Relaxed structures: Cd3HgTe4

In Cd3HgTe4, every Cd atom was replaced by Mg, Zn or Pb. Each began in the structure of Cd3HgTe4, and the atoms and the lattice relaxed within its symmetry.

Cd3HgTe4 (R3m), relaxed in rev-vdW-DF2 (VASP):
{"group": "R3m", "cell": {"a": 4.653, "c": 45.487}, "sites": [["Cd", "3a", 0, 0, 0.25], ["Cd", "3a", 0, 0, 0.5], ["Cd", "3a", 0, 0, 0.7502], ["Hg", "3a", 0, 0, 0], ["Te", "3a", 0, 0, 0.1874], ["Te", "3a", 0, 0, 0.4375], ["Te", "3a", 0, 0, 0.6877], ["Te", "3a", 0, 0, 0.9372]]}

Mg3HgTe4 (R3m), relaxed in PBEsol (Quantum ESPRESSO):
{"group": "R3m", "cell": {"a": 4.579, "c": 44.556}, "sites": [["Hg", "3a", 0, 0, 0.0003], ["Mg", "3a", 0, 0, 0.2492], ["Mg", "3a", 0, 0, 0.4998], ["Mg", "3a", 0, 0, 0.75], ["Te", "3a", 0, 0, 0.0637], ["Te", "3a", 0, 0, 0.3118], ["Te", "3a", 0, 0, 0.5624], ["Te", "3a", 0, 0, 0.8128]]}

Mg3HgTe4 (R3m), relaxed in rev-vdW-DF2 (VASP):
{"group": "R3m", "cell": {"a": 4.606, "c": 44.849}, "sites": [["Hg", "3a", 0, 0, 0.9995], ["Mg", "3a", 0, 0, 0.2498], ["Mg", "3a", 0, 0, 0.5002], ["Mg", "3a", 0, 0, 0.7511], ["Te", "3a", 0, 0, 0.1872], ["Te", "3a", 0, 0, 0.4377], ["Te", "3a", 0, 0, 0.6886], ["Te", "3a", 0, 0, 0.9359]]}

Zn3HgTe4 (R3m), relaxed in PBEsol (Quantum ESPRESSO):
{"group": "R3m", "cell": {"a": 4.368, "c": 42.939}, "sites": [["Hg", "3a", 0, 0, 0.0015], ["Te", "3a", 0, 0, 0.0664], ["Te", "3a", 0, 0, 0.3081], ["Te", "3a", 0, 0, 0.5611], ["Te", "3a", 0, 0, 0.8137], ["Zn", "3a", 0, 0, 0.247], ["Zn", "3a", 0, 0, 0.4999], ["Zn", "3a", 0, 0, 0.7523]]}

Zn3HgTe4 (R3m), relaxed in rev-vdW-DF2 (VASP):
{"group": "R3m", "cell": {"a": 4.416, "c": 43.446}, "sites": [["Hg", "3a", 0, 0, 0.0015], ["Te", "3a", 0, 0, 0.0664], ["Te", "3a", 0, 0, 0.308], ["Te", "3a", 0, 0, 0.5611], ["Te", "3a", 0, 0, 0.8136], ["Zn", "3a", 0, 0, 0.2471], ["Zn", "3a", 0, 0, 0.4999], ["Zn", "3a", 0, 0, 0.7523]]}

Pb3HgTe4 (R3m), unstable to distortion according to a learned potential, relaxed in PBEsol (Quantum ESPRESSO):
{"group": "R3m", "cell": {"a": 4.548, "c": 56.068}, "sites": [["Hg", "3a", 0, 0, 0.9987], ["Pb", "3a", 0, 0, 0.2526], ["Pb", "3a", 0, 0, 0.4976], ["Pb", "3a", 0, 0, 0.7431], ["Te", "3a", 0, 0, 0.1921], ["Te", "3a", 0, 0, 0.4376], ["Te", "3a", 0, 0, 0.6819], ["Te", "3a", 0, 0, 0.9465]]}

Pb3HgTe4 (R3m), unstable to distortion according to a learned potential, relaxed in rev-vdW-DF2 (VASP):
{"group": "R3m", "cell": {"a": 4.589, "c": 56.693}, "sites": [["Hg", "3a", 0, 0, 0.0012], ["Pb", "3a", 0, 0, 0.257], ["Pb", "3a", 0, 0, 0.5025], ["Pb", "3a", 0, 0, 0.7477], ["Te", "3a", 0, 0, 0.0535], ["Te", "3a", 0, 0, 0.3178], ["Te", "3a", 0, 0, 0.5623], ["Te", "3a", 0, 0, 0.8079]]}

Mg3HgTe4 (R3m), held on the lattice of Cd3HgTe4, relaxed in PBEsol (Quantum ESPRESSO) (doubtful):
{"group": "R3m", "cell": {"a": 4.605, "c": 45.039}, "sites": [["Hg", "3a", 0, 0, 0.0003], ["Mg", "3a", 0, 0, 0.2494], ["Mg", "3a", 0, 0, 0.4999], ["Mg", "3a", 0, 0, 0.7501], ["Te", "3a", 0, 0, 0.0634], ["Te", "3a", 0, 0, 0.3119], ["Te", "3a", 0, 0, 0.5624], ["Te", "3a", 0, 0, 0.8127]]}

Mg3HgTe4 (R3m), held on the lattice of Cd3HgTe4, relaxed in rev-vdW-DF2 (VASP):
{"group": "R3m", "cell": {"a": 4.652, "c": 45.497}, "sites": [["Hg", "3a", 0, 0, 0.9995], ["Mg", "3a", 0, 0, 0.2498], ["Mg", "3a", 0, 0, 0.5002], ["Mg", "3a", 0, 0, 0.7509], ["Te", "3a", 0, 0, 0.1873], ["Te", "3a", 0, 0, 0.4377], ["Te", "3a", 0, 0, 0.6885], ["Te", "3a", 0, 0, 0.9361]]}
